Relaxed structures: HfW3S4O4

Biaxial strain was applied to HfW3S4O4 in the (001) plane. Positive strain is tensile. Indices refer to the conventional cell of the ordered crystal (Cmmm). The atoms and the rest of the lattice relaxed, so that the only stress is the imposed one.

HfW3S4O4 (Cmmm), -1.5% biaxial strain in the (001) plane, relaxed in PBE (VASP):
{"group": "Cmmm", "cell": {"a": 6.882, "b": 8.438, "c": 6.19}, "sites": [["Hf", "2b", 0, 0.5, 0], ["O", "4g", 0.1829, 0, 0], ["O", "4h", 0.2145, 0, 0.5], ["S", "8n", 0, 0.2794, 0.2608], ["W", "2c", 0, 0.5, 0.5], ["W", "4k", 0, 0, 0.2733]]}

HfW3S4O4 (Cmmm), -0.75% biaxial strain in the (001) plane, relaxed in PBE (VASP):
{"group": "Cmmm", "cell": {"a": 6.934, "b": 8.502, "c": 6.148}, "sites": [["Hf", "2b", 0, 0.5, 0], ["O", "4g", 0.1833, 0, 0], ["O", "4h", 0.2157, 0, 0.5], ["S", "8n", 0, 0.2791, 0.2605], ["W", "2c", 0, 0.5, 0.5], ["W", "4k", 0, 0, 0.2743]]}

HfW3S4O4 (Cmmm), +0.75% biaxial strain in the (001) plane, relaxed in PBE (VASP):
{"group": "Cmmm", "cell": {"a": 7.039, "b": 8.63, "c": 6.07}, "sites": [["Hf", "2b", 0, 0.5, 0], ["O", "4g", 0.1838, 0, 0], ["O", "4h", 0.2176, 0, 0.5], ["S", "8n", 0, 0.2785, 0.2599], ["W", "2c", 0, 0.5, 0.5], ["W", "4k", 0, 0, 0.2757]]}

HfW3S4O4 (Cmmm), +1.5% biaxial strain in the (001) plane, relaxed in PBE (VASP):
{"group": "Cmmm", "cell": {"a": 7.091, "b": 8.695, "c": 6.036}, "sites": [["Hf", "2b", 0, 0.5, 0], ["O", "4g", 0.1837, 0, 0], ["O", "4h", 0.2182, 0, 0.5], ["S", "8n", 0, 0.2785, 0.2596], ["W", "2c", 0, 0.5, 0.5], ["W", "4k", 0, 0, 0.2762]]}

HfW3S4O4 (Cmmm), +1.5% biaxial strain in the (001) plane, other dimensions held, relaxed in PBE (VASP):
{"group": "Cmmm", "cell": {"a": 7.091, "b": 8.695, "c": 6.108}, "sites": [["Hf", "2b", 0, 0.5, 0], ["O", "4g", 0.1825, 0, 0], ["O", "4h", 0.2173, 0, 0.5], ["S", "8n", 0, 0.2793, 0.26], ["W", "2c", 0, 0.5, 0.5], ["W", "4k", 0, 0, 0.2761]]}
